Relaxed structures: MgTiO3

In MgTiO3, one Ti atom in 14 was replaced by Mn or Au. All runs used one cell of 70 atoms, in which the atoms and the lattice relaxed.

Mn substituting for Ti in MgTiO3 (R-3), 1 in 14, spin-polarized, relaxed in r2SCAN:
{"group": "R3", "cell": {"a": 13.348, "c": 13.864}, "sites": [["Mg", "3a", 0, 0, 0.1455], ["Mg", "3a", 0, 0, 0.8564], ["Mg", "9b", 0.0465, 0.8082, 0.8124], ["Mg", "9b", 0.0466, 0.8114, 0.5225], ["Mg", "9b", 0.1421, 0.4282, 0.8542], ["Mg", "9b", 0.1423, 0.4294, 0.1445], ["Mn", "3a", 0, 0, 0.6537], ["O", "9b", 0.0024, 0.6561, 0.5868], ["O", "9b", 0.0135, 0.3341, 0.7456], ["O", "9b", 0.0319, 0.4738, 0.9192], ["O", "9b", 0.0387, 0.1277, 0.745], ["O", "9b", 0.0456, 0.1545, 0.0803], ["O", "9b", 0.0498, 0.465, 0.2523], ["O", "9b", 0.0593, 0.4898, 0.586], ["O", "9b", 0.0612, 0.1452, 0.4127], ["O", "9b", 0.1297, 0.0932, 0.2531], ["O", "9b", 0.132, 0.7485, 0.08], ["O", "9b", 0.1411, 0.7738, 0.4135], ["O", "9b", 0.1411, 0.0815, 0.589], ["O", "9b", 0.1543, 0.1087, 0.9204], ["O", "9b", 0.156, 0.764, 0.7469], ["Ti", "3a", 0, 0, 0.3561], ["Ti", "9b", 0.0471, 0.809, 0.3109], ["Ti", "9b", 0.0473, 0.8097, 0.0228], ["Ti", "9b", 0.1417, 0.4273, 0.644], ["Ti", "9b", 0.1458, 0.4304, 0.354]]}

Mn substituting for Ti in MgTiO3 (R-3), 1 in 14, spin-polarized, relaxed in PBEsol:
{"group": "R3", "cell": {"a": 13.337, "c": 13.845}, "sites": [["Mg", "3a", 0, 0, 0.1449], ["Mg", "3a", 0, 0, 0.8566], ["Mg", "9b", 0.0464, 0.808, 0.812], ["Mg", "9b", 0.0465, 0.8114, 0.523], ["Mg", "9b", 0.1421, 0.4283, 0.8548], ["Mg", "9b", 0.1422, 0.4294, 0.144], ["Mn", "3a", 0, 0, 0.6538], ["O", "9b", 0.0023, 0.6557, 0.587], ["O", "9b", 0.0138, 0.3339, 0.7456], ["O", "9b", 0.0314, 0.4738, 0.9192], ["O", "9b", 0.0386, 0.1276, 0.7449], ["O", "9b", 0.0457, 0.155, 0.0803], ["O", "9b", 0.0496, 0.4645, 0.2524], ["O", "9b", 0.0597, 0.4902, 0.5861], ["O", "9b", 0.0615, 0.1451, 0.4125], ["O", "9b", 0.1294, 0.0933, 0.2532], ["O", "9b", 0.1315, 0.7482, 0.0799], ["O", "9b", 0.1407, 0.0809, 0.5891], ["O", "9b", 0.1412, 0.7744, 0.4135], ["O", "9b", 0.1547, 0.109, 0.9205], ["O", "9b", 0.1564, 0.7639, 0.7468], ["Ti", "3a", 0, 0, 0.3557], ["Ti", "9b", 0.0473, 0.8091, 0.3112], ["Ti", "9b", 0.0473, 0.8097, 0.0225], ["Ti", "9b", 0.1418, 0.4274, 0.6443], ["Ti", "9b", 0.1458, 0.4307, 0.3538]]}

Mn substituting for Ti in MgTiO3 (R-3), 1 in 14, spin-polarized, relaxed in r2SCAN+rVV10:
{"group": "R3", "cell": {"a": 13.323, "c": 13.817}, "sites": [["Mg", "3a", 0, 0, 0.1437], ["Mg", "3a", 0, 0, 0.8546], ["Mg", "9b", 0.0462, 0.2372, 0.5222], ["Mg", "9b", 0.0472, 0.2384, 0.8123], ["Mg", "9b", 0.1415, 0.7131, 0.8544], ["Mg", "9b", 0.1447, 0.7132, 0.1441], ["Mn", "3a", 0, 0, 0.3464], ["O", "9b", 0.0009, 0.3467, 0.5875], ["O", "9b", 0.0129, 0.6771, 0.7466], ["O", "9b", 0.0339, 0.5596, 0.9197], ["O", "9b", 0.0367, 0.907, 0.747], ["O", "9b", 0.0454, 0.8913, 0.0798], ["O", "9b", 0.0503, 0.5848, 0.2532], ["O", "9b", 0.0585, 0.5691, 0.5864], ["O", "9b", 0.0596, 0.9184, 0.4112], ["O", "9b", 0.1278, 0.039, 0.2549], ["O", "9b", 0.1318, 0.3832, 0.0811], ["O", "9b", 0.1403, 0.3652, 0.4143], ["O", "9b", 0.1454, 0.0612, 0.5872], ["O", "9b", 0.1543, 0.0454, 0.9196], ["O", "9b", 0.1565, 0.3925, 0.7474], ["Ti", "3a", 0, 0, 0.644], ["Ti", "9b", 0.0478, 0.2393, 0.0226], ["Ti", "9b", 0.0486, 0.2362, 0.3127], ["Ti", "9b", 0.1424, 0.7139, 0.3558], ["Ti", "9b", 0.143, 0.714, 0.6439]]}

Au substituting for Ti in MgTiO3 (R-3), 1 in 14, spin-polarized, relaxed in r2SCAN:
{"group": "R3", "cell": {"a": 13.415, "c": 13.902}, "sites": [["Au", "3a", 0, 0, 0.3479], ["Mg", "3a", 0, 0, 0.142], ["Mg", "3a", 0, 0, 0.8542], ["Mg", "9b", 0.0475, 0.2383, 0.8127], ["Mg", "9b", 0.048, 0.2376, 0.5226], ["Mg", "9b", 0.1402, 0.7137, 0.8541], ["Mg", "9b", 0.143, 0.7153, 0.1454], ["O", "9b", 0.003, 0.3462, 0.588], ["O", "9b", 0.0141, 0.6787, 0.7472], ["O", "9b", 0.0327, 0.5592, 0.9192], ["O", "9b", 0.037, 0.9074, 0.7466], ["O", "9b", 0.0457, 0.8909, 0.0795], ["O", "9b", 0.0488, 0.5846, 0.2548], ["O", "9b", 0.0595, 0.5692, 0.5868], ["O", "9b", 0.066, 0.9078, 0.4151], ["O", "9b", 0.1306, 0.3825, 0.0805], ["O", "9b", 0.1353, 0.0382, 0.2497], ["O", "9b", 0.142, 0.37, 0.4124], ["O", "9b", 0.1443, 0.0616, 0.5863], ["O", "9b", 0.154, 0.0457, 0.9201], ["O", "9b", 0.1564, 0.3928, 0.7473], ["Ti", "3a", 0, 0, 0.6429], ["Ti", "9b", 0.0474, 0.239, 0.0231], ["Ti", "9b", 0.0514, 0.2424, 0.3127], ["Ti", "9b", 0.1417, 0.7115, 0.356], ["Ti", "9b", 0.1437, 0.7135, 0.6443]]}

Au substituting for Ti in MgTiO3 (R-3), 1 in 14, spin-polarized, relaxed in PBEsol:
{"group": "R3", "cell": {"a": 13.406, "c": 13.882}, "sites": [["Au", "3a", 0, 0, 0.3476], ["Mg", "3a", 0, 0, 0.1416], ["Mg", "3a", 0, 0, 0.8548], ["Mg", "9b", 0.0475, 0.2384, 0.8123], ["Mg", "9b", 0.0479, 0.2374, 0.5231], ["Mg", "9b", 0.1401, 0.7136, 0.8547], ["Mg", "9b", 0.1431, 0.7154, 0.1448], ["O", "9b", 0.0031, 0.3465, 0.5881], ["O", "9b", 0.0144, 0.6791, 0.7471], ["O", "9b", 0.032, 0.5586, 0.9191], ["O", "9b", 0.0366, 0.9073, 0.7466], ["O", "9b", 0.0458, 0.8906, 0.0795], ["O", "9b", 0.0486, 0.585, 0.2549], ["O", "9b", 0.0599, 0.5692, 0.5869], ["O", "9b", 0.0663, 0.9082, 0.4148], ["O", "9b", 0.13, 0.3823, 0.0804], ["O", "9b", 0.1352, 0.0378, 0.2498], ["O", "9b", 0.1421, 0.3695, 0.4123], ["O", "9b", 0.1442, 0.0619, 0.5865], ["O", "9b", 0.1545, 0.0458, 0.9202], ["O", "9b", 0.1568, 0.3933, 0.7473], ["Ti", "3a", 0, 0, 0.6434], ["Ti", "9b", 0.0474, 0.2389, 0.0228], ["Ti", "9b", 0.0516, 0.2428, 0.3129], ["Ti", "9b", 0.1416, 0.7114, 0.3557], ["Ti", "9b", 0.1437, 0.7134, 0.6446]]}

Au substituting for Ti in MgTiO3 (R-3), 1 in 14, spin-polarized, relaxed in r2SCAN+rVV10:
{"group": "R3", "cell": {"a": 13.389, "c": 13.854}, "sites": [["Au", "3a", 0, 0, 0.652], ["Mg", "3a", 0, 0, 0.1457], ["Mg", "3a", 0, 0, 0.858], ["Mg", "9b", 0.0469, 0.8068, 0.8125], ["Mg", "9b", 0.0487, 0.8097, 0.5213], ["Mg", "9b", 0.1426, 0.4283, 0.854], ["Mg", "9b", 0.1436, 0.429, 0.1439], ["O", "9b", 0.0022, 0.6548, 0.586], ["O", "9b", 0.0129, 0.3365, 0.7454], ["O", "9b", 0.0366, 0.4751, 0.9207], ["O", "9b", 0.0384, 0.1354, 0.7506], ["O", "9b", 0.0455, 0.1538, 0.08], ["O", "9b", 0.0495, 0.4642, 0.2528], ["O", "9b", 0.0593, 0.4897, 0.5859], ["O", "9b", 0.0616, 0.1445, 0.4138], ["O", "9b", 0.1296, 0.0924, 0.2533], ["O", "9b", 0.131, 0.7487, 0.0787], ["O", "9b", 0.14, 0.774, 0.4143], ["O", "9b", 0.1546, 0.1091, 0.9203], ["O", "9b", 0.1569, 0.7643, 0.7467], ["O", "9b", 0.1582, 0.0923, 0.5849], ["Ti", "3a", 0, 0, 0.357], ["Ti", "9b", 0.045, 0.8085, 0.3107], ["Ti", "9b", 0.0468, 0.8103, 0.0223], ["Ti", "9b", 0.1418, 0.4277, 0.6437], ["Ti", "9b", 0.1424, 0.4245, 0.354]]}
